Relaxed structures: Cd

Biaxial strain was applied to pure Cd in the (10-10) plane. Positive strain is tensile. The atoms and the rest of the lattice relaxed, so that the only stress is the imposed one.

Cd (P63/mmc), -1.5% biaxial strain in the (10-10) plane, relaxed in PBEsol (VASP):
{"group": "Cmcm", "cell": {"a": 2.897, "b": 5.155, "c": 5.551}, "sites": [["Cd", "4c", 0, 0.3286, 0.75]]}

Cd (P63/mmc), -3% biaxial strain in the (10-10) plane, relaxed in PBEsol (VASP):
{"group": "Cmcm", "cell": {"a": 2.853, "b": 5.391, "c": 5.466}, "sites": [["Cd", "4c", 0, 0.2924, 0.75]]}

Cd (P63/mmc), -4.5% biaxial strain in the (10-10) plane, relaxed in PBEsol (VASP):
{"group": "Cmcm", "cell": {"a": 2.809, "b": 5.543, "c": 5.382}, "sites": [["Cd", "4c", 0, 0.2631, 0.75]]}

Cd (P63/mmc), -4.5% biaxial strain in the (10-10) plane, other dimensions held, relaxed in PBEsol (VASP):
{"group": "Cmcm", "cell": {"a": 2.809, "b": 5.094, "c": 5.382}, "sites": [["Cd", "4c", 0, 0.3305, 0.75]]}
